Relaxed structures: In5Al3PSb7

In In5Al3PSb7, one Sb atom in 14 (site 4 of 7) was replaced by Sn or Bi. All runs used one cell of 32 atoms, in which the atoms and the lattice relaxed.

In5Al3PSb7 (Pm), relaxed in r2SCAN:
{"group": "Pm", "cell": {"a": 7.756, "b": 4.461, "c": 14.845, "beta": 100.05}, "sites": [["Al", "1a", 0.5033, 0, 0.0054], ["Al", "1b", 0.4781, 0.5, 0.4887], ["Al", "1b", 0.7482, 0.5, 0.2499], ["In", "1a", 0.016, 0, 0.4905], ["In", "1a", 0.2615, 0, 0.2651], ["In", "1a", 0.7418, 0, 0.7427], ["In", "1b", 0.0008, 0.5, 0.0049], ["In", "1b", 0.2538, 0.5, 0.7541], ["P", "1a", 0.3289, 0, 0.4424], ["Sb", "1a", 0.0631, 0, 0.6838], ["Sb", "1a", 0.5731, 0, 0.1884], ["Sb", "1a", 0.799, 0, 0.9368], ["Sb", "1b", 0.0589, 0.5, 0.1983], ["Sb", "1b", 0.3277, 0.5, 0.9466], ["Sb", "1b", 0.5498, 0.5, 0.6709], ["Sb", "1b", 0.7961, 0.5, 0.4314]]}

In5Al3PSb7 (Pm), relaxed in PBEsol:
{"group": "Pm", "cell": {"a": 7.725, "b": 4.439, "c": 14.779, "beta": 100.07}, "sites": [["Al", "1a", 0.4767, 0, 0.4877], ["Al", "1a", 0.7489, 0, 0.2504], ["Al", "1b", 0.5032, 0.5, 0.0057], ["In", "1a", 0.001, 0, 0.0051], ["In", "1a", 0.2538, 0, 0.7541], ["In", "1b", 0.0169, 0.5, 0.4899], ["In", "1b", 0.2623, 0.5, 0.2656], ["In", "1b", 0.7418, 0.5, 0.7428], ["P", "1b", 0.329, 0.5, 0.4426], ["Sb", "1a", 0.0597, 0, 0.1984], ["Sb", "1a", 0.3269, 0, 0.9464], ["Sb", "1a", 0.549, 0, 0.6707], ["Sb", "1a", 0.7966, 0, 0.4321], ["Sb", "1b", 0.0624, 0.5, 0.6832], ["Sb", "1b", 0.573, 0.5, 0.1888], ["Sb", "1b", 0.799, 0.5, 0.9367]]}

Sn substituting for Sb (site 4 of 7) in In5Al3PSb7 (Pm), 1 in 14, relaxed in r2SCAN:
32
Lattice="0 8.9219 0 7.7165 -4.4609 -0.0045 -5.136 0 -14.6874" pbc="T T T"
Sn -0.16 0 -13.909
Sb -0.08 4.461 -13.883
Sb -3.74 2.256 -13.76
Sb -3.74 6.666 -13.76
In -0.016 0 -11.162
In 0.007 4.461 -11.065
In -3.801 2.221 -10.922
In -3.801 6.701 -10.922
Sb 1.273 -2.208 -10.028
Sb 1.273 2.208 -10.028
Sb -2.491 0 -9.835
Sb -2.511 4.461 -9.848
Al -2.43 0 -7.17
In 1.148 2.229 -7.208
Al -2.429 4.461 -7.174
In 1.148 6.693 -7.208
P -1.395 2.23 -6.492
P -1.395 6.692 -6.492
Sb 2.685 0 -6.319
Sb 2.682 4.461 -6.342
In -1.328 2.235 -3.899
In -1.328 6.687 -3.899
Al 2.594 0 -3.662
Al 2.589 4.461 -3.7
Sb 0.055 0 -2.893
Sb 0.064 4.461 -2.895
Sb 3.777 -2.245 -2.776
Sb 3.777 2.245 -2.776
Al 3.876 -2.245 -0.103
In 0.025 0 -0.059
In 7.638 0 -0.068
Al 3.876 2.245 -0.103

Sn substituting for Sb (site 4 of 7) in In5Al3PSb7 (Pm), 1 in 14, relaxed in PBEsol:
32
Lattice="0 8.8774 0 7.6803 -4.4387 -0.0035 -5.1137 0 -14.6137" pbc="T T T"
Sn -0.16 0 -13.847
Sb -0.075 4.439 -13.807
Sb -3.722 2.249 -13.685
Sb -3.722 6.629 -13.685
In -0.016 0 -11.117
In 0.007 4.439 -11.008
In -3.781 2.207 -10.862
In -3.781 6.67 -10.862
Sb 1.266 -2.193 -9.975
Sb 1.266 2.193 -9.975
Sb -2.468 0 -9.78
Sb -2.497 4.439 -9.793
In 1.134 2.215 -7.17
In 1.134 6.662 -7.17
Al -2.409 0 -7.121
Al -2.41 4.439 -7.125
P -1.389 2.219 -6.459
P -1.389 6.659 -6.459
Sb 2.67 0 -6.296
Sb 2.666 4.439 -6.33
In -1.327 2.225 -3.88
In -1.327 6.653 -3.88
Al 2.57 4.439 -3.698
Al 2.577 0 -3.647
Sb 0.046 0 -2.873
Sb 0.058 4.439 -2.876
Sb 3.754 -2.237 -2.766
Sb 3.754 2.237 -2.766
Al 3.858 -2.236 -0.106
In 0.031 0 -0.054
In 7.602 0 -0.066
Al 3.858 2.236 -0.106

Bi substituting for Sb (site 4 of 7) in In5Al3PSb7 (Pm), 1 in 14, relaxed in r2SCAN:
32
Lattice="0 8.943 0 7.7694 -4.4715 -0.0009 -5.1779 0 -14.6426" pbc="T T T"
Bi -0.102 0 -13.859
Sb -0.085 4.471 -13.856
Sb -3.781 2.235 -13.718
Sb -3.781 6.708 -13.718
In -0.012 0 -10.989
In -0.021 4.471 -11.036
In -3.834 2.236 -10.875
In -3.834 6.707 -10.875
Sb 1.289 -2.245 -10.003
Sb 1.289 2.245 -10.003
Sb -2.541 0 -9.813
Sb -2.536 4.471 -9.822
Al -2.451 0 -7.15
In 1.15 2.239 -7.178
Al -2.45 4.471 -7.152
In 1.15 6.704 -7.178
P -1.407 2.236 -6.478
P -1.407 6.707 -6.478
Sb 2.7 0 -6.315
Sb 2.703 4.471 -6.321
In -1.344 2.236 -3.884
In -1.344 6.707 -3.884
Al 2.602 0 -3.659
Al 2.601 4.471 -3.676
Sb 0.055 0 -2.906
Sb 0.06 4.471 -2.915
Sb 3.801 -2.242 -2.773
Sb 3.801 2.242 -2.773
In 0.011 0 -0.077
Al 3.854 2.277 -0.1
In 0.036 4.471 -0.085
Al 3.854 6.666 -0.1

Bi substituting for Sb (site 4 of 7) in In5Al3PSb7 (Pm), 1 in 14, relaxed in PBEsol:
32
Lattice="0 8.8974 0 7.7401 -4.4487 -0.002 -5.1563 0 -14.5766" pbc="T T T"
Bi -0.096 0 -13.796
Sb -0.075 4.449 -13.792
Sb -3.765 2.224 -13.652
Sb -3.765 6.673 -13.652
In -0.02 4.449 -10.988
In -0.009 0 -10.94
In -3.819 2.224 -10.824
In -3.819 6.673 -10.824
Sb 1.289 -2.235 -9.95
Sb 1.289 2.235 -9.95
Sb -2.523 0 -9.765
Sb -2.52 4.449 -9.773
Al -2.432 0 -7.104
In 1.137 2.227 -7.138
Al -2.431 4.449 -7.106
In 1.137 6.67 -7.138
P -1.402 2.225 -6.45
P -1.402 6.673 -6.45
Sb 2.689 0 -6.298
Sb 2.692 4.449 -6.305
In -1.342 2.225 -3.871
In -1.342 6.673 -3.871
Al 2.589 0 -3.651
Al 2.588 4.449 -3.669
Sb 0.05 0 -2.895
Sb 0.055 4.449 -2.903
Sb 3.788 -2.231 -2.768
Sb 3.788 2.231 -2.768
In 0.013 0 -0.08
Al 3.838 2.268 -0.104
In 0.035 4.449 -0.089
Al 3.838 6.63 -0.104
